Relaxed structures: Ba3Zn2Sn2

In Ba3Zn2Sn2, one Ba atom in 12 (8-fold site) was replaced by Sr, Y or Cs. All runs used one cell of 28 atoms, in which the atoms and the lattice relaxed.

Ba3Zn2Sn2 (C2/m), relaxed in r2SCAN:
{"group": "C2/m", "cell": {"a": 12.63, "b": 5.093, "c": 8.254, "beta": 112.24}, "sites": [["Ba", "2a", 0, 0, 0], ["Ba", "4i", 0.1761, 0, 0.6374], ["Sn", "4i", 0.0216, 0.5, 0.3322], ["Zn", "4i", 0.1992, 0.5, 0.9305]]}

Ba3Zn2Sn2 (C2/m), relaxed in PBEsol:
{"group": "C2/m", "cell": {"a": 12.43, "b": 4.972, "c": 8.108, "beta": 111.72}, "sites": [["Ba", "2a", 0, 0, 0], ["Ba", "4i", 0.1776, 0, 0.6355], ["Sn", "4i", 0.0211, 0.5, 0.3305], ["Zn", "4i", 0.2003, 0.5, 0.934]]}

Sr substituting for Ba (8-fold site) in Ba3Zn2Sn2 (C2/m), 1 in 12, relaxed in r2SCAN:
28
Lattice="3.0543 5.0762 -7.6721 3.0543 -5.0762 -7.6721 -12.5276 0 0.092" pbc="T T T"
Ba -6.363 0 -15.247
Zn -2.808 0 -14.769
Sn -0.923 0 -12.711
Ba 2.777 0 -12.554
Ba 0.096 -2.533 -10.406
Sr -6.243 0 -10.406
Ba 0.096 2.533 -10.406
Sn 3.819 -2.511 -10.226
Sn -2.565 0 -10.154
Sn 3.819 2.511 -10.226
Zn -0.531 0 -8.171
Zn -6.758 -2.471 -8.146
Zn -6.758 2.471 -8.146
Ba -3.242 -2.538 -7.614
Ba -9.459 0 -7.585
Ba -3.242 2.538 -7.614
Zn -5.857 0 -7.172
Zn 0.346 -2.569 -7.112
Zn 0.346 2.569 -7.112
Sn -3.958 0 -5.077
Sn -10.185 -2.564 -5.03
Sn -10.185 2.564 -5.03
Ba -0.239 0 -4.877
Ba -6.531 -2.528 -4.814
Ba -6.531 2.528 -4.814
Ba -9.208 0 -2.717
Sn -5.516 0 -2.479
Zn -3.536 0 -0.499

Sr substituting for Ba (8-fold site) in Ba3Zn2Sn2 (C2/m), 1 in 12, relaxed in PBEsol:
28
Lattice="2.9834 4.9536 -7.5489 2.9834 -4.9536 -7.5489 -12.3624 0 0.0406" pbc="T T T"
Ba -6.356 0 -15.046
Zn -2.851 0 -14.594
Sn -0.962 0 -12.551
Ba 2.668 0 -12.347
Ba 0.079 -2.467 -10.272
Sr -6.178 0 -10.275
Ba 0.079 2.467 -10.272
Sn 3.722 -2.453 -10.044
Sn -2.564 0 -10.014
Sn 3.722 2.453 -10.044
Zn -6.687 -2.437 -8.037
Zn -0.556 0 -8.024
Zn -6.687 2.437 -8.037
Ba -3.221 -2.482 -7.522
Ba -9.372 0 -7.502
Ba -3.221 2.482 -7.522
Zn -5.817 0 -7.097
Zn 0.309 -2.495 -7.033
Zn 0.309 2.495 -7.033
Sn -10.078 -2.502 -5.002
Sn -3.916 0 -5.033
Sn -10.078 2.502 -5.002
Ba -6.488 -2.466 -4.77
Ba -0.281 0 -4.786
Ba -6.488 2.466 -4.77
Ba -9.067 0 -2.73
Sn -5.446 0 -2.466
Zn -3.489 0 -0.486

Y substituting for Ba (8-fold site) in Ba3Zn2Sn2 (C2/m), 1 in 12, relaxed in r2SCAN:
28
Lattice="3.0986 5.0078 -7.6811 3.0986 -5.0078 -7.6811 -12.4921 0 0.1786" pbc="T T T"
Ba -6.191 0 -15.154
Zn -2.684 0 -14.739
Sn -0.896 0 -12.646
Ba 2.768 0 -12.552
Ba 0.154 -2.474 -10.379
Ba 0.154 2.474 -10.379
Y -6.271 0 -10.29
Sn 3.914 -2.394 -10.218
Sn 3.914 2.394 -10.218
Sn -2.707 0 -10.129
Zn -6.574 -2.348 -8.168
Zn -6.574 2.348 -8.168
Zn -0.55 0 -8.139
Ba -3.17 -2.528 -7.579
Ba 3.046 0 -7.642
Ba -3.17 2.528 -7.579
Zn -5.696 0 -7.296
Zn 0.398 -2.598 -7.089
Zn 0.398 2.598 -7.089
Sn -3.891 0 -5.074
Sn -10.094 -2.624 -4.864
Sn -10.094 2.624 -4.864
Ba -6.51 -2.462 -4.798
Ba -0.179 0 -4.85
Ba -6.51 2.462 -4.798
Ba -9.104 0 -2.619
Sn -5.428 0 -2.459
Zn -3.484 0 -0.474

Y substituting for Ba (8-fold site) in Ba3Zn2Sn2 (C2/m), 1 in 12, relaxed in PBEsol:
28
Lattice="3.0057 4.9043 -7.5416 3.0057 -4.9043 -7.5416 -12.2889 0 0.1062" pbc="T T T"
Ba -6.189 0 -14.953
Zn -2.741 0 -14.569
Sn -0.979 0 -12.456
Ba 2.623 0 -12.322
Ba 0.103 -2.404 -10.221
Y -6.197 0 -10.176
Ba 0.103 2.404 -10.221
Sn 3.773 -2.335 -10.008
Sn -2.768 0 -9.956
Sn 3.773 2.335 -10.008
Zn -6.486 -2.343 -8.083
Zn -6.486 2.343 -8.083
Zn -0.607 0 -7.961
Ba -3.142 -2.5 -7.466
Ba 2.95 0 -7.479
Ba -3.142 2.5 -7.466
Zn -5.59 0 -7.238
Zn 0.355 -2.514 -6.987
Zn 0.355 2.514 -6.987
Sn -3.83 0 -5.026
Sn -9.96 -2.584 -4.843
Ba -6.447 -2.405 -4.773
Ba -6.447 2.405 -4.773
Sn -9.96 2.584 -4.843
Ba -0.221 0 -4.727
Ba -8.942 0 -2.67
Sn -5.355 0 -2.451
Zn -3.423 0 -0.472

Cs substituting for Ba (8-fold site) in Ba3Zn2Sn2 (C2/m), 1 in 12, relaxed in r2SCAN:
28
Lattice="3.0216 5.1327 -7.6319 3.0216 -5.1327 -7.6319 -12.6485 0 -0.0099" pbc="T T T"
Ba 6.004 0 -15.26
Zn -3.012 0 -14.732
Sn -0.914 0 -12.847
Ba 2.801 0 -12.451
Ba 0.034 -2.617 -10.429
Cs -6.098 0 -10.396
Ba 0.034 2.617 -10.429
Sn 3.719 -2.622 -10.167
Sn -2.314 0 -10.212
Sn 3.719 2.622 -10.167
Zn -0.486 0 -8.172
Zn -7.005 -2.596 -8.103
Zn -7.005 2.596 -8.103
Ba -3.297 -2.537 -7.67
Ba -9.587 0 -7.67
Ba -3.297 2.537 -7.67
Zn 0.29 -2.511 -7.106
Zn 0.29 2.511 -7.106
Zn -6.158 0 -6.983
Sn -10.405 -2.497 -5.147
Sn -4.073 0 -5.129
Sn -10.405 2.497 -5.147
Ba -0.341 0 -4.864
Ba -6.627 -2.63 -4.829
Ba -6.627 2.63 -4.829
Ba -9.377 0 -2.795
Sn -5.641 0 -2.556
Zn -3.673 0 -0.496

Cs substituting for Ba (8-fold site) in Ba3Zn2Sn2 (C2/m), 1 in 12, relaxed in PBEsol:
28
Lattice="2.9441 4.9984 -7.5152 2.9441 -4.9984 -7.5152 -12.4587 0 -0.0631" pbc="T T T"
Zn -3.027 0 -14.569
Sn -0.956 0 -12.68
Ba 2.677 0 -12.263
Ba 0.019 -2.555 -10.294
Cs -6.043 0 -10.291
Ba 0.019 2.555 -10.294
Sn -2.329 0 -10.068
Sn 3.635 -2.563 -10.016
Sn 3.635 2.563 -10.016
Zn -6.931 -2.531 -7.981
Zn -0.491 0 -8.047
Zn -6.931 2.531 -7.981
Ba -3.291 -2.463 -7.58
Ba -9.466 0 -7.63
Ba -3.291 2.463 -7.58
Zn 0.238 -2.471 -7.033
Zn 0.238 2.471 -7.033
Zn -6.114 0 -6.93
Sn -10.259 -2.425 -5.143
Sn -4.047 0 -5.078
Sn -10.259 2.425 -5.143
Ba -6.575 -2.567 -4.763
Ba -0.389 0 -4.807
Ba -6.575 2.567 -4.763
Ba -9.214 0 -2.813
Sn -5.567 0 -2.52
Zn -3.611 0 -0.473
Ba -0.027 0 -0.001
